Relaxed structures: FeCo2In

Hydrostatic pressure was applied to FeCo2In. The atoms and the lattice relaxed at each pressure.

FeCo2In (Fm-3m), at 3 GPa, spin-polarized, relaxed in PBEsol (VASP):
{"group": "Fm-3m", "cell": {"a": 5.852}, "sites": [["Co", "8c", 0.25, 0.25, 0.25], ["Fe", "4a", 0, 0, 0], ["In", "4b", 0, 0, 0.5]]}

FeCo2In (Fm-3m), at 6 GPa, spin-polarized, relaxed in PBEsol (VASP):
{"group": "Fm-3m", "cell": {"a": 5.824}, "sites": [["Co", "8c", 0.25, 0.25, 0.25], ["Fe", "4a", 0, 0, 0], ["In", "4b", 0, 0, 0.5]]}

FeCo2In (Fm-3m), at 9 GPa, spin-polarized, relaxed in PBEsol (VASP):
{"group": "Fm-3m", "cell": {"a": 5.798}, "sites": [["Co", "8c", 0.25, 0.25, 0.25], ["Fe", "4a", 0, 0, 0], ["In", "4b", 0, 0, 0.5]]}
